Tetragonal Cd2MgMoO6 from first principles

Cd2MgMoO6 was derived from Sr2MgMoO6 (I4/m) by replacing Sr by Cd.

Method
We optimised the atoms and lattice with plane-wave PBE in VASP, keeping the symmetry. We then ran the hybrid HSE06@PBE (GPAW) on the result. For comparison we relaxed it with the machine-learned potential PET-OMat-S.

Computing times, on virtual CPUs of a shared server
Method | k-points | One run
PBE (VASP) | 6×6×6 | not given
TPSS (VASP) | 6×6×6 | not given
HSE06@PBE (GPAW) | 3×3×3 | 2.4 min on 2 CPUs
PET-OMat-S | n/a | under 1 s on 1 CPU
One run is the wall time to compute the 10-atom cell from scratch, at fixed geometry with those k-points, plus any analysis of its bands, orbitals and charges, which differs between methods.

A machine-learned potential finds that this structure, once disturbed, distorts and gains at least 52 meV per atom.

Properties
Property | Method and value
Band gap (eV) | PBE gives 1.83, HSE06@PBE gives 3.17
Formation energy (eV/atom) | PBE gives −1.698
Volume per atom (Å³) | PBE gives 11.90, PET-OMat-S gives 11.93
Long-wavelength refractive index | PBE gives 2.59
Highest TO phonon at Γ (cm⁻¹) | PBE gives 807, PET-OMat-S gives 797

In PBE the gap is direct; the valence edge is mainly O p.

Stability
At 0 K, PBE finds it unstable, with imaginary vibration at the zone centre (down to 154i cm⁻¹).

Structure
Tetragonal, I4/m (No. 87), with a = 5.567 Å, c = 7.676 Å
O 4e (0, 0, 0.243), 8h (0.314, 0.165, 0)
Mg 2b (0, 0, 1/2)
Cd 4d (0, 1/2, 1/4)
Mo 2a (0, 0, 0)

Mg has 6 O at 1.97 to 2.14 Å; Cd has 4 O at 2.37 Å; Mo has 6 O at 1.86 to 1.97 Å.